Relaxed structures: MgNd2TiO6

Films of MgNd2TiO6 with (010) faces were cut to different thicknesses. Each has the bulk's composition, and bare surfaces. The in-plane lattice was held at the bulk's, and all atoms relaxed.

The (010) surface of MgNd2TiO6 (P21/c), 5.6 Å film, spin-polarized, relaxed in PBEsol:
20
Lattice="5.4082 0 0 -0.004 7.7029 0 0 0 18.1191" pbc="T T F"
O 3.841 3.977 6.692
O 3.562 7.55 6.783
Nd 2.894 1.895 7.224
O 0.481 5.732 7.533
Nd 2.74 5.755 7.822
Mg 5.262 7.616 7.846
O 5.017 1.965 7.91
Ti 5.281 3.964 7.858
O 1.675 3.504 8.451
O 1.673 0.407 8.715
O 4.375 4.258 9.404
O 4.377 7.356 9.668
O 2.311 5.817 10.209
Ti 2.579 0.113 10.261
Nd 0.038 1.903 10.297
Mg 2.56 3.765 10.273
O 3.187 1.88 10.587
Nd 0.188 5.747 10.895
O 0.86 3.699 11.336
O 1.138 0.126 11.427

The (010) surface of MgNd2TiO6 (P21/c), 8.4 Å film, spin-polarized, relaxed in PBEsol:
30
Lattice="5.4082 0 0 -0.004 7.7029 0 0 0 20.9151" pbc="T T F"
O 3.688 3.973 6.799
O 3.436 7.566 6.773
O 0.477 5.689 7.355
Nd 2.809 1.859 7.501
Mg 5.263 7.583 7.634
O 5.134 1.96 7.721
Ti 5.249 3.979 7.776
Nd 2.682 5.806 7.898
O 1.581 3.533 8.676
O 1.601 0.277 8.825
O 4.39 4.257 9.367
O 4.285 7.335 9.398
Nd 0.092 1.856 10.062
O 2.214 5.821 10.446
Ti 2.704 0 10.458
O 3.191 1.882 10.469
Mg 2.702 3.851 10.458
Nd 5.312 5.847 10.854
O 1.119 0.368 11.518
O 1.014 3.445 11.549
O 3.803 7.426 12.09
O 3.823 4.17 12.24
Nd 2.722 1.897 13.017
Ti 0.155 3.724 13.14
O 0.27 5.743 13.194
Mg 0.141 0.119 13.281
Nd 2.595 5.844 13.414
O 4.927 2.013 13.56
O 1.969 0.137 14.142
O 1.716 3.73 14.116
